Relaxed structures: IrCoGeSi

The outermost plane of Ge on both faces of a (100) film of IrCoGeSi was replaced by Ti, Pd or Ta. The film has 24 atoms in its cell. They relaxed, at the in-plane lattice that an earlier step gave it.

A (100) film of IrCoGeSi, about 14 Å thick (on the ordered crystal's own axes), relaxed in PBE:
24
Lattice="4.6455 0 0 0 4.7803 0 0 0 25.6303" pbc="T T F"
Ge 1.562 1.877 6.487
Ir 0.673 4.265 6.73
Si 3.031 4.387 7.343
Co 3.922 1.886 7.456
Si 0.746 0.553 8.828
Co 1.659 2.816 8.781
Ge 3.96 2.891 9.575
Ir 2.984 0.567 9.733
Ir 0.638 4.357 11.193
Ge 1.641 2.059 11.304
Si 3.048 4.448 12.114
Co 4.009 1.943 12.175
Si 0.726 0.537 13.516
Co 1.686 3.043 13.455
Ge 3.963 2.927 14.326
Ir 2.961 0.629 14.437
Ir 0.661 4.418 15.897
Ge 1.637 2.094 16.056
Co 3.982 2.17 16.849
Si 3.069 4.433 16.802
Co 1.599 3.1 18.174
Si 0.708 0.599 18.287
Ir 2.995 0.721 18.9
Ge 3.885 3.108 19.143

A (100) film of IrCoGeSi, about 14 Å thick (on the ordered crystal's own axes), with Ti for the outermost Ge, relaxed in PBE:
24
Lattice="4.6455 0 0 0 4.7803 0 0 0 25.657" pbc="T T F"
Ti 1.707 1.89 6.519
Ir 0.593 4.276 6.77
Si 2.936 4.355 7.249
Co 3.884 1.898 7.448
Si 0.754 0.582 8.835
Co 1.64 2.805 8.765
Ge 3.957 2.926 9.567
Ir 2.995 0.581 9.74
Ir 0.658 4.357 11.201
Ge 1.654 2.056 11.323
Si 3.067 4.454 12.119
Co 4.03 1.931 12.189
Si 0.744 0.532 13.538
Co 1.707 3.055 13.468
Ge 3.977 2.93 14.334
Ir 2.981 0.629 14.456
Ir 0.672 4.404 15.917
Ge 1.634 2.059 16.09
Si 3.076 4.404 16.822
Co 3.963 2.181 16.892
Co 1.561 3.088 18.209
Si 0.613 0.631 18.408
Ir 2.915 0.709 18.886
Ti 4.03 3.096 19.138

A (100) film of IrCoGeSi, about 14 Å thick (on the ordered crystal's own axes), with Pd for the outermost Ge, spin-polarized, relaxed in PBE:
24
Lattice="4.6455 0 0 0 4.7803 0 0 0 25.657" pbc="T T F"
Pd 1.828 1.902 6.333
Ir 0.527 4.242 6.771
Si 2.882 4.543 7.194
Co 4.13 1.939 7.505
Si 0.74 0.557 8.813
Co 1.606 2.891 8.754
Ge 3.896 2.935 9.593
Ir 2.945 0.592 9.727
Ir 0.631 4.346 11.177
Ge 1.63 2.051 11.331
Si 3.044 4.46 12.118
Co 4.014 1.91 12.19
Si 0.721 0.526 13.539
Co 1.691 3.076 13.466
Ge 3.953 2.935 14.326
Ir 2.953 0.639 14.48
Ir 0.623 4.394 15.93
Ge 1.574 2.05 16.064
Si 3.063 4.428 16.844
Co 3.929 2.095 16.903
Co 1.807 3.047 18.152
Si 0.559 0.442 18.463
Ir 2.85 0.743 18.886
Pd 4.151 3.083 19.324

A (100) film of IrCoGeSi, about 14 Å thick (on the ordered crystal's own axes), with Ta for the outermost Ge, relaxed in PBE:
24
Lattice="4.6455 0 0 0 4.7803 0 0 0 25.657" pbc="T T F"
Ta 1.697 1.935 6.5
Ir 0.627 4.33 6.695
Si 2.979 4.364 7.284
Co 3.919 1.957 7.461
Si 0.734 0.555 8.839
Co 1.615 2.821 8.78
Ge 3.946 2.896 9.631
Ir 2.988 0.536 9.723
Ir 0.67 4.361 11.23
Ge 1.649 2.044 11.328
Si 3.057 4.436 12.121
Co 3.993 1.965 12.156
Si 0.734 0.55 13.536
Co 1.67 3.02 13.501
Ge 3.971 2.942 14.329
Ir 2.993 0.625 14.427
Ir 0.665 4.45 15.934
Ge 1.623 2.09 16.026
Si 3.057 4.431 16.818
Co 3.938 2.165 16.877
Co 1.596 3.029 18.196
Si 0.656 0.622 18.373
Ir 2.949 0.655 18.962
Ta 4.02 3.051 19.157
